Computed properties of TiMoSi (P4/nmm)

TiMoSi was derived from TiVSi (P4/nmm) by replacing V by Mo.

How was it computed?
Structure relaxed by r2SCAN in our DFT code. Also run on that structure: RPA@r2SCAN (VASP). Relaxed separately: the hybrid HSE06 (our DFT code) and the machine-learned potential PET-OMat-S.

Computing times, on virtual CPUs of a shared AMD EPYC server
Method | k-points | One run
r2SCAN (our DFT code) | 11×11×6 | 47 s on 1 CPU
MVS (VASP) | 11×11×6 | not given
MS2 (GPAW) | 11×11×6 | not given
HSE06 (our DFT code) | 9×9×5 | 52 s on 4 CPUs
HISS (our DFT code) | 9×9×5 | 51 s on 4 CPUs
RPA@r2SCAN (VASP) | n/a | not given
PET-OMat-S | n/a | 1 s on 1 CPU
One run is the wall time to compute the 6-atom cell from scratch, at fixed geometry with those k-points, plus any analysis of its bands, orbitals and charges, which differs between methods. The RPA's time for a cell covers about twenty starts of its program, on the primitive cell and several k-meshes, which count as one run.

A machine-learned potential finds that this structure, once disturbed, distorts and gains at least 15 meV per atom. The RPA's numerical error is about 5 meV per atom in a crystal with a clear gap and 15 in one without, or at times three times that, so it doesn't resolve smaller differences. HSE06 tends to make a metal's bands too wide and its moments too large, so a GGA is often nearer to measurement. The density of states is a broadened average over interpolated bands, and can be 20% or more from the value at the Fermi level itself.

Where are the atoms?
The crystal is tetragonal (P4/nmm). Its primitive cell in extended XYZ format, in Å:
6
Lattice="3.6438 0 0 0 0 -3.6438 0 6.9718 0" pbc="T T T"
Si 1.822 5.047 0
Si 0 1.925 -1.822
Ti 1.822 2.488 0
Ti 0 4.484 -1.822
Mo 0 0 0
Mo 1.822 0 -1.822

What is known of its stability?
At 0 K, r2SCAN finds no imaginary vibration at the zone centre, though PBEsol in our DFT code finds it unstable against strain.

What does the calculation predict?
Property | Method and value
Formation energy (eV/atom) | r2SCAN gives −0.525, HSE06 gives −0.540, RPA@r2SCAN gives −0.447, PET-OMat-S gives −0.507
Volume per atom (Å³) | r2SCAN gives 15.43, HSE06 gives 15.23, PET-OMat-S gives 15.62
Density of states at E_F (states/eV per atom) | r2SCAN gives 0.62, HSE06 gives 0.50
Highest phonon at Γ (cm⁻¹) | r2SCAN gives 396, HSE06 gives 412, PET-OMat-S gives 380

It has no band gap in r2SCAN, and the states at the Fermi level are mainly Ti d and Mo d. It has none in HSE06 or HISS either.